Computed properties of In4GaP5 (I-4)

In4GaP5 was built from In4GaAs5 (I-4; itself made from InAs by substitution) by replacing As by P.

Method
VASP relaxed the cell in r2SCAN, with PBE PAW potentials (P, Ga_d, In_d), a 520 eV cutoff, Gaussian smearing of 0.02 eV. That geometry also served for the hybrid r2SCAN0 (VASP).

Computing times, on virtual CPUs of a shared Intel Xeon server
Method | k-points | One run
r2SCAN (VASP) | 5×5×5 | 4 min on 2 CPUs
r2SCAN0 (VASP) | 3×3×3 | 2.9 min on 16 CPUs
One run is the wall time to compute the 10-atom cell from scratch, at fixed geometry with those k-points, plus any analysis of its bands, orbitals and charges, which differs between methods.

The formation energy's elemental references include orthorhombic P.

Structure
The crystal is tetragonal (I-4). Its primitive cell in JSON:
{"lattice_angstrom": [[-4.5912, 4.5912, 2.9073], [4.5912, -4.5912, 2.9073], [4.5912, 4.5912, -2.9073]], "species": ["Ga", "P", "P", "P", "P", "P", "In", "In", "In", "In"], "fractional": [[0.75, 0.25, 0.5], [0.0, 0.0, 0.0], [0.6099, 0.8256, 0.403], [0.1744, 0.5774, 0.7843], [0.793, 0.3901, 0.2157], [0.4226, 0.207, 0.597], [0.5466, 0.6496, 0.6951], [0.1484, 0.4534, 0.1029], [0.3504, 0.0455, 0.8971], [0.9545, 0.8516, 0.3049]]}

Properties
Property | Method and value
Band gap (eV) | r2SCAN gives 1.24, r2SCAN0 gives 2.50
Formation energy (eV/atom) | r2SCAN gives −0.393
Volume per atom (Å³) | r2SCAN gives 24.51
Harmonic-mean electron mass (m_e) | r2SCAN gives 0.085

In r2SCAN the gap is direct; the valence edge is mainly P p; the conduction edge is mainly P s and In s. Local-orbital vdW-DF-C09 in the program SIESTA disagrees on the formation energy, giving −0.207 eV/atom. The machine-learned potential SevenNet-l3i5+D3(BJ) disagrees on the formation energy, giving −0.223 eV/atom. The tight-binding model GFN1-xTB has no result, as it failed a test of convergence.

Stability
At 0 K, the machine-learned potential SevenNet-l3i5+D3(BJ) finds no imaginary vibration in a supercell of 80 atoms.